Relaxed structures: Al6PAs4Sb

In Al6PAs4Sb, one As atom in 16 (site 3 of 4) was replaced by Si or S. All runs used one cell of 48 atoms, in which the atoms and the lattice relaxed.

Si substituting for As (site 3 of 4) in Al6PAs4Sb (P3m1), 1 in 16, relaxed in PBE (VASP):
{"group": "P3m1", "cell": {"a": 8.142, "c": 20.134}, "sites": [["Al", "1a", 0, 0, 0.1719], ["Al", "1a", 0, 0, 0.6515], ["Al", "1b", "1/3", "2/3", 0.3328], ["Al", "1b", "1/3", "2/3", 0.8424], ["Al", "1c", "2/3", "1/3", 0.0068], ["Al", "1c", "2/3", "1/3", 0.4985], ["Al", "3d", 0.0001, 0.5, 0.6517], ["Al", "3d", 0.0013, 0.5006, 0.1703], ["Al", "3d", 0.1664, 0.3328, 0.4973], ["Al", "3d", 0.1672, 0.3345, 0.0063], ["Al", "3d", 0.3263, 0.1631, 0.3334], ["Al", "3d", 0.3334, 0.1667, 0.843], ["As", "1b", "1/3", "2/3", 0.457], ["As", "1b", "1/3", "2/3", 0.9642], ["As", "1c", "2/3", "1/3", 0.1296], ["As", "3d", 0.1666, 0.3331, 0.1285], ["As", "3d", 0.3333, 0.1667, 0.9652], ["As", "3d", 0.3348, 0.1674, 0.4576], ["As", "3d", 0.5008, 0.0016, 0.2936], ["P", "1c", "2/3", "1/3", 0.6178], ["P", "3d", 0.1668, 0.3335, 0.617], ["Sb", "1a", 0, 0, 0.7859], ["Sb", "3d", 0.5001, 0.0003, 0.7858], ["Si", "1a", 0, 0, 0.2924]]}

S substituting for As (site 3 of 4) in Al6PAs4Sb (P3m1), 1 in 16, relaxed in PBE (VASP):
{"group": "P3m1", "cell": {"a": 8.168, "c": 19.935}, "sites": [["Al", "1a", 0, 0, 0.171], ["Al", "1a", 0, 0, 0.6523], ["Al", "1b", "1/3", "2/3", 0.335], ["Al", "1b", "1/3", "2/3", 0.8415], ["Al", "1c", "2/3", "1/3", 0.0042], ["Al", "1c", "2/3", "1/3", 0.4962], ["Al", "3d", 0.1657, 0.3313, 0.0055], ["Al", "3d", 0.167, 0.334, 0.4988], ["Al", "3d", 0.3331, 0.1665, 0.8404], ["Al", "3d", 0.3366, 0.1683, 0.3338], ["Al", "3d", 0.5, 0.0001, 0.6525], ["Al", "3d", 0.5006, 0.0013, 0.1689], ["As", "1b", "1/3", "2/3", 0.4583], ["As", "1b", "1/3", "2/3", 0.9666], ["As", "1c", "2/3", "1/3", 0.1286], ["As", "3d", 0.0024, 0.5012, 0.2929], ["As", "3d", 0.1659, 0.3319, 0.1308], ["As", "3d", 0.33, 0.165, 0.457], ["As", "3d", 0.3332, 0.1666, 0.9647], ["P", "1c", "2/3", "1/3", 0.6162], ["P", "3d", 0.1666, 0.3332, 0.6179], ["S", "1a", 0, 0, 0.294], ["Sb", "1a", 0, 0, 0.7864], ["Sb", "3d", 0.0004, 0.5002, 0.7869]]}
